Relaxed structures: Na4SiO4

A uniaxial stress strained Na4SiO4 along [010]. Positive strain is tensile. The atoms and the rest of the lattice relaxed, so that the only stress is the imposed one.

Na4SiO4 (P-1), relaxed in PBE (Quantum ESPRESSO):
{"group": "P-1", "cell": {"a": 5.646, "b": 5.656, "c": 8.55, "alpha": 81.1, "beta": 71.72, "gamma": 67.61}, "sites": [["Na", "2i", 0.0199, 0.7658, 0.9361], ["Na", "2i", 0.1037, 0.233, 0.6706], ["Na", "2i", 0.2635, 0.7428, 0.5162], ["Na", "2i", 0.4516, 0.737, 0.1074], ["O", "2i", 0.1542, 0.0433, 0.306], ["O", "2i", 0.2089, 0.463, 0.1287], ["O", "2i", 0.3495, 0.3497, 0.4132], ["O", "2i", 0.3514, 0.9559, 0.852], ["Si", "2i", 0.3431, 0.2246, 0.253]]}

Na4SiO4 (P-1), -1% uniaxial strain along [010], relaxed in PBE (Quantum ESPRESSO):
{"group": "P-1", "cell": {"a": 5.599, "b": 5.644, "c": 8.574, "alpha": 71.79, "beta": 81.1, "gamma": 67.92}, "sites": [["Na", "2i", 0.234, 0.9794, 0.0644], ["Na", "2i", 0.2344, 0.1029, 0.6709], ["Na", "2i", 0.2559, 0.7357, 0.484], ["Na", "2i", 0.2635, 0.5473, 0.893], ["O", "2i", 0.0418, 0.1523, 0.3056], ["O", "2i", 0.043, 0.647, 0.1488], ["O", "2i", 0.3497, 0.3489, 0.4129], ["O", "2i", 0.4637, 0.2092, 0.1284], ["Si", "2i", 0.2243, 0.3423, 0.253]]}

Na4SiO4 (P-1), -2% uniaxial strain along [010], relaxed in PBE (Quantum ESPRESSO):
{"group": "P-1", "cell": {"a": 5.543, "b": 5.644, "c": 8.597, "alpha": 71.87, "beta": 81.08, "gamma": 68.19}, "sites": [["Na", "2i", 0.2336, 0.9787, 0.0649], ["Na", "2i", 0.2364, 0.102, 0.6713], ["Na", "2i", 0.2543, 0.7349, 0.4841], ["Na", "2i", 0.264, 0.5463, 0.8934], ["O", "2i", 0.0404, 0.1506, 0.3052], ["O", "2i", 0.042, 0.6456, 0.1497], ["O", "2i", 0.3499, 0.3482, 0.4126], ["O", "2i", 0.4644, 0.2094, 0.128], ["Si", "2i", 0.224, 0.3415, 0.2529]]}

Na4SiO4 (P-1), -3% uniaxial strain along [010], relaxed in PBE (Quantum ESPRESSO):
{"group": "P-1", "cell": {"a": 5.486, "b": 5.647, "c": 8.62, "alpha": 71.97, "beta": 81.06, "gamma": 68.44}, "sites": [["Na", "2i", 0.2332, 0.978, 0.0654], ["Na", "2i", 0.2386, 0.1012, 0.6715], ["Na", "2i", 0.2525, 0.7341, 0.4841], ["Na", "2i", 0.2644, 0.5453, 0.894], ["O", "2i", 0.039, 0.1491, 0.3049], ["O", "2i", 0.0412, 0.6441, 0.1507], ["O", "2i", 0.3501, 0.3473, 0.4124], ["O", "2i", 0.4651, 0.2097, 0.1276], ["Si", "2i", 0.2238, 0.3408, 0.253]]}

Na4SiO4 (P-1), -3% uniaxial strain along [010], other dimensions held, relaxed in PBE (Quantum ESPRESSO):
{"group": "P-1", "cell": {"a": 5.486, "b": 5.622, "c": 8.544, "alpha": 71.83, "beta": 81.37, "gamma": 68.22}, "sites": [["Na", "2i", 0.2328, 0.9792, 0.0646], ["Na", "2i", 0.2367, 0.1026, 0.6712], ["Na", "2i", 0.2533, 0.7347, 0.4838], ["Na", "2i", 0.266, 0.5448, 0.8928], ["O", "2i", 0.0393, 0.1496, 0.3052], ["O", "2i", 0.0403, 0.6467, 0.149], ["O", "2i", 0.3506, 0.348, 0.4136], ["O", "2i", 0.4652, 0.209, 0.1278], ["Si", "2i", 0.2237, 0.3413, 0.2529]]}
